Relaxed structures: AgSn2Bi

In AgSn2Bi, one Sn atom in 12 was replaced by In or Sb. All runs used one cell of 24 atoms, in which the atoms and the lattice relaxed.

AgSn2Bi (P21/m), relaxed in PBEsol:
{"group": "P2_1/m", "cell": {"a": 4.237, "b": 8.531, "c": 5.932, "beta": 110.92}, "sites": [["Ag", "2e", 0.2137, 0.25, 0.4272], ["Bi", "2e", 0.0647, 0.75, 0.1295], ["Sn", "4f", 0.3638, 0.5353, 0.7277]]}

In substituting for Sn in AgSn2Bi (P21/m), 1 in 12, relaxed in PBEsol:
24
Lattice="-6.3924 0.0035 -5.4654 -6.2386 -0.0058 5.6417 -0.0012 8.5432 -0.01" pbc="T T T"
Bi -6.382 2.131 -4.728
Ag -6.36 6.406 -3.074
Ag -8.465 2.135 -2.264
Ag -4.231 2.136 -2.323
Sn -2.121 0.292 -1.478
Sn -2.133 3.986 -1.486
Sn -10.552 0.291 -1.36
In -6.336 0.344 -1.441
Sn -10.541 3.985 -1.368
Sn -6.337 3.951 -1.429
Bi -4.24 6.417 -0.687
Bi -8.413 6.416 -0.629
Bi -8.411 2.113 0.826
Bi -4.201 2.114 0.767
Sn -2.09 4.573 1.541
Sn -2.076 8.238 1.545
Sn -6.295 4.553 1.598
Sn -6.296 8.256 1.568
Sn -10.5 4.571 1.658
Sn -10.515 8.236 1.663
Ag -4.193 6.406 2.412
Ag -8.376 6.405 2.471
Ag -6.271 2.134 3.287
Bi -6.249 6.404 4.927

Sb substituting for Sn in AgSn2Bi (P21/m), 1 in 12, relaxed in PBEsol:
24
Lattice="-6.405 -0.0633 -5.4733 -6.2489 0.0656 5.6515 0.0033 8.5405 0.106" pbc="T T T"
Bi -6.394 2.112 -4.751
Ag -6.37 6.381 -3.053
Ag -4.303 2.083 -2.279
Ag -8.416 2.084 -2.221
Sn -2.147 0.273 -1.497
Sb -6.347 0.133 -1.39
Sn -10.55 0.276 -1.377
Sn -2.132 3.917 -1.443
Sn -6.346 3.971 -1.356
Sn -10.562 3.919 -1.326
Bi -8.479 6.373 -0.482
Bi -4.19 6.372 -0.542
Bi -4.202 2.195 0.795
Bi -8.431 2.197 0.854
Sn -2.075 4.59 1.595
Sn -2.096 8.3 1.621
Sn -10.533 4.591 1.713
Sn -6.304 4.628 1.661
Sn -10.51 8.301 1.741
Sn -6.302 8.296 1.745
Ag -4.166 6.451 2.524
Ag -8.415 6.45 2.585
Ag -6.282 2.175 3.287
Bi -6.256 6.447 5.007

Sb substituting for Sn in AgSn2Bi (P21/m), 1 in 12, relaxed in r2SCAN:
24
Lattice="-6.459 -0.2349 -5.6253 -6.2999 0.237 5.8066 0.0073 8.6083 0.3714" pbc="T T T"
Bi -6.446 2.062 -4.702
Ag -6.426 6.403 -3.186
Ag -4.397 1.977 -2.182
Ag -8.418 1.979 -2.129
Sn -2.198 0.085 -1.576
Sn -10.599 0.089 -1.454
Sn -2.124 3.912 -1.319
Sn -6.397 4.052 -1.26
Sn -10.668 3.914 -1.199
Sb -6.393 8.44 -1.077
Bi -4.222 6.331 -0.276
Bi -8.543 6.331 -0.212
Bi -8.49 2.355 0.842
Bi -4.249 2.352 0.781
Sn -6.354 4.615 1.849
Sn -2.096 4.641 1.777
Sn -10.615 4.639 1.897
Sn -2.161 8.553 1.937
Sn -6.35 8.621 2.048
Sn -10.545 8.554 2.058
Ag -4.264 6.616 2.705
Ag -8.423 6.615 2.762
Ag -6.326 2.224 3.68
Bi -6.307 6.571 5.24

Sb substituting for Sn in AgSn2Bi (P21/m), 1 in 12, relaxed in HSE06:
24
Lattice="-6.4685 -0.2209 -5.5536 -6.3102 0.2246 5.7337 0.0059 8.654 0.3493" pbc="T T T"
Bi -6.457 2.073 -4.712
Ag -6.435 6.412 -3.049
Ag -4.388 2.005 -2.19
Ag -8.45 2.007 -2.133
Sn -2.18 0.133 -1.538
Sn -10.64 0.136 -1.417
Sn -2.137 3.907 -1.32
Sn -10.677 3.909 -1.2
Sn -6.406 4.024 -1.231
Sb -6.404 8.548 -1.07
Bi -8.557 6.397 -0.266
Bi -4.23 6.396 -0.326
Bi -4.257 2.351 0.832
Bi -8.5 2.352 0.891
Sn -2.095 4.67 1.729
Sn -10.638 4.672 1.849
Sn -6.366 4.732 1.814
Sn -2.14 8.567 1.883
Sn -10.587 8.568 2.002
Sn -6.362 8.562 1.997
Ag -4.21 6.628 2.711
Ag -8.496 6.63 2.77
Ag -6.34 2.259 3.477
Bi -6.317 6.611 5.198
